Relaxed structures: Hf2NiSi3

In Hf2NiSi3, a fraction x of the Ni atoms was replaced by Pt. Every composition used one cell of 12 atoms with 2 of these sites, and the atoms and the lattice relaxed.

Hf2NiSi3 (Fmmm), relaxed in optPBE-vdW (VASP):
{"group": "Fmmm", "cell": {"a": 7.298, "b": 7.74, "c": 13.402}, "sites": [["Hf", "8f", 0.25, 0.25, 0.25], ["Hf", "8g", 0.2408, 0, 0], ["Ni", "8i", 0, 0, 0.3343], ["Si", "8i", 0, 0, 0.1727], ["Si", "16m", 0, 0.242, 0.414]]}

Hf4NiPtSi6 (Fmm2), relaxed in PBEsol (VASP):
{"group": "Fmm2", "cell": {"a": 7.216, "b": 7.781, "c": 13.493}, "sites": [["Hf", "8b", 0.25, 0.25, 0.2548], ["Hf", "8d", 0.2395, 0, 0.9959], ["Ni", "4a", 0, 0, 0.3344], ["Pt", "4a", 0, 0, 0.6647], ["Si", "4a", 0, 0, 0.1755], ["Si", "4a", 0, 0, 0.8341], ["Si", "8c", 0, 0.2394, 0.4128], ["Si", "8c", 0, 0.2451, 0.0822]]}

Hf4NiPtSi6 (Fmm2), relaxed in optPBE-vdW (VASP):
{"group": "Fmm2", "cell": {"a": 7.367, "b": 7.856, "c": 13.618}, "sites": [["Hf", "8b", 0.25, 0.25, 0.2552], ["Hf", "8d", 0.2391, 0, 0.9957], ["Ni", "4a", 0, 0, 0.3345], ["Pt", "4a", 0, 0, 0.6644], ["Si", "4a", 0, 0, 0.1753], ["Si", "4a", 0, 0, 0.8343], ["Si", "8c", 0, 0.2399, 0.4129], ["Si", "8c", 0, 0.2442, 0.082]]}

Hf2PtSi3 (Fmmm), relaxed in PBEsol (VASP):
{"group": "Fmmm", "cell": {"a": 7.295, "b": 7.913, "c": 13.624}, "sites": [["Hf", "8f", 0.25, 0.25, 0.25], ["Hf", "8g", 0.2361, 0, 0], ["Pt", "8i", 0, 0, 0.335], ["Si", "8i", 0, 0, 0.1674], ["Si", "16m", 0, 0.2482, 0.0837]]}

Hf2PtSi3 (Fmmm), relaxed in optPBE-vdW (VASP):
{"group": "Fmmm", "cell": {"a": 7.452, "b": 7.988, "c": 13.741}, "sites": [["Hf", "8f", 0.25, 0.25, 0.25], ["Hf", "8g", 0.2353, 0, 0], ["Pt", "8i", 0, 0, 0.3355], ["Si", "8i", 0, 0, 0.1674], ["Si", "16m", 0, 0.2472, 0.0835]]}
